Ti2TaNi (Ama2)

This crystal was modelled from Ti2TaIr (Ama2) by replacing Ir by Ni.

VASP relaxed the cell in r2SCAN, with PBE PAW potentials (Ti_sv, Ni, Ta_pv), a 450 eV cutoff, Gaussian smearing of 0.1 eV. That geometry also served for the hybrid HSE06 (VASP). A copy was also relaxed with PBEsol (VASP) and the machine-learned potential SevenNet-0.

Computing times, on virtual CPUs of a shared AMD EPYC server
Method | k-points | One run
r2SCAN (VASP) | 7×7×7 | 4.9 min on 2 CPUs
PBEsol (VASP) | 7×7×7 | 2.5 min on 1 CPU
MGGAC (VASP) | 7×7×7 | 6.3 min on 2 CPUs
HSE06 (VASP) | 6×6×6 | 24 min on 16 CPUs
SevenNet-0 | n/a | under 1 s on 1 CPU
One run is the wall time to compute the 8-atom cell from scratch, at fixed geometry with those k-points, plus any analysis of its bands, orbitals and charges, which differs between methods. HSE06 (VASP) takes its exact exchange from every second k-point along each axis.

The properties listed below are for a state with no moment on Ni. HSE06 tends to make a metal's bands too wide and its moments too large, so a GGA is often nearer to measurement. The density of states is a broadened average over interpolated bands, and can be 20% or more from the value at the Fermi level itself.

The crystal is orthorhombic, Ama2 (No. 40), with a = 4.936 Å, b = 7.056 Å, c = 7.032 Å. Its sites are Ti 4a (0, 0, 0.998), 4b (1/4, 0.124, 0.372); Ta 4b (1/4, 0.374, 0.121); Ni 4b (1/4, 0.247, 0.748).

Property | Method and value
Formation energy (eV/atom) | r2SCAN gives −0.165, PBEsol gives −0.192, SevenNet-0 gives −0.190
Volume per atom (Å³) | r2SCAN gives 15.31, PBEsol gives 14.91, SevenNet-0 gives 15.48
Bulk modulus (GPa) | SevenNet-0 gives 155
Density of states at E_F (states/eV per atom) | r2SCAN gives 0.84, HSE06 gives 0.47, PBEsol gives 0.94

It has no band gap in r2SCAN. It has none in HSE06 either.

At 0 K, SevenNet-0 finds no imaginary vibration in a supercell of 64 atoms.